Tetragonal GeBa2CuO4 from first principles

GeBa2CuO4 was built from HgBa2CuO4 (P4/mmm) by replacing Hg by Ge.

GPAW relaxed the cell in PBEsol, with GPAW's PBE PAW data sets, plane waves to 800 eV, Gaussian smearing of 0.1 eV. A copy was also relaxed with the machine-learned potential SevenNet-l3i5.

Computing times, on virtual CPUs of a shared server
Method | k-points | One run
PBEsol (GPAW) | 9×9×4 | 2.8 min on 4 CPUs
SevenNet-l3i5 | n/a | under 1 s on 1 CPU
One run is the wall time to compute the 8-atom cell from scratch, at fixed geometry with those k-points, plus any analysis of its bands, orbitals and charges, which differs between methods.

A machine-learned potential finds that this structure, once disturbed, distorts and gains at least 189 meV per atom. The density of states is a broadened average over interpolated bands, and can be 20% or more from the value at the Fermi level itself.

Tetragonal, P4/mmm (No. 123), with a = 3.872 Å, c = 9.286 Å
O 2g (0, 0, 0.198), 2e (0, 1/2, 1/2)
Cu 1b (0, 0, 1/2)
Ba 2h (1/2, 1/2, 0.297)
Ge 1a (0, 0, 0)

Property | PBEsol | SevenNet-l3i5
Formation energy (eV/atom) | −1.651 | −1.660
Volume per atom (Å³) | 17.40 | 18.76
Bulk modulus (GPa) | n/a | 48
Density of states at E_F (states/eV per atom) | 0.30 | n/a

It has no band gap in PBEsol, and the states at the Fermi level are mainly O p and Cu d.

At 0 K, SevenNet-l3i5 finds it unstable, with imaginary vibration at the zone centre (down to 227i cm⁻¹).